Trigonal Ca2HfBiO6 from first principles

The starting structure is a calculated one from the Alexandria database (agm004954097).

Method
We optimised the atoms and lattice with plane-wave r2SCAN in VASP, keeping the symmetry. For comparison we relaxed it with the machine-learned potential MACE-MPA-0.

Computing times, on virtual CPUs of a shared AMD EPYC server
Method | k-points | One run
r2SCAN (VASP) | 7×7×7 | not given
r2SCAN (GPAW) | 7×7×7 | 7.4 min on 8 CPUs
MS0 (VASP) | 7×7×7 | not given
MACE-MPA-0 | n/a | under 1 s on 1 CPU
One run is the wall time to compute the 10-atom cell from scratch, at fixed geometry with those k-points, plus any analysis of its bands, orbitals and charges, which differs between methods.

A machine-learned potential finds that this structure, once disturbed, distorts and gains at least 12 meV per atom. The density of states is a broadened average over interpolated bands, and can be 20% or more from the value at the Fermi level itself. The k-mesh alone can make changes of about 3% in the density of states, so its trend here is hardly resolved.

Properties
Property | Method and value
Formation energy (eV/atom) | r2SCAN gives −2.816, MACE-MPA-0 gives −2.758
Volume per atom (Å³) | r2SCAN gives 13.99, MACE-MPA-0 gives 14.41
Bulk modulus (GPa) | MACE-MPA-0 gives 123
Density of states at E_F (states/eV per atom) | r2SCAN gives 0.36

It has no band gap in r2SCAN, and the states at the Fermi level are mainly O p and Bi s. The hybrid HSE06 in the program VASP has no result, as it failed a test of convergence.

Stability
At 0 K, MACE-MPA-0 finds it unstable, with imaginary vibration in a supercell of 80 atoms (down to 177i cm⁻¹).

Structure
data_Ca2HfBiO6
_symmetry_space_group_name_H-M 'R3'
_symmetry_Int_Tables_number 146
_cell_length_a 5.743
_cell_length_b 5.743
_cell_length_c 14.692
_cell_angle_alpha 90
_cell_angle_beta 90
_cell_angle_gamma 120
loop_
_atom_site_label
_atom_site_fract_x
_atom_site_fract_y
_atom_site_fract_z
O1 0.3296 0.2729 0.1172
O2 0.0719 0.3692 0.2891
Ca1 0 0 0.9987
Ca2 0 0 0.4961
Hf1 0 0 0.7168
Bi1 0 0 0.2192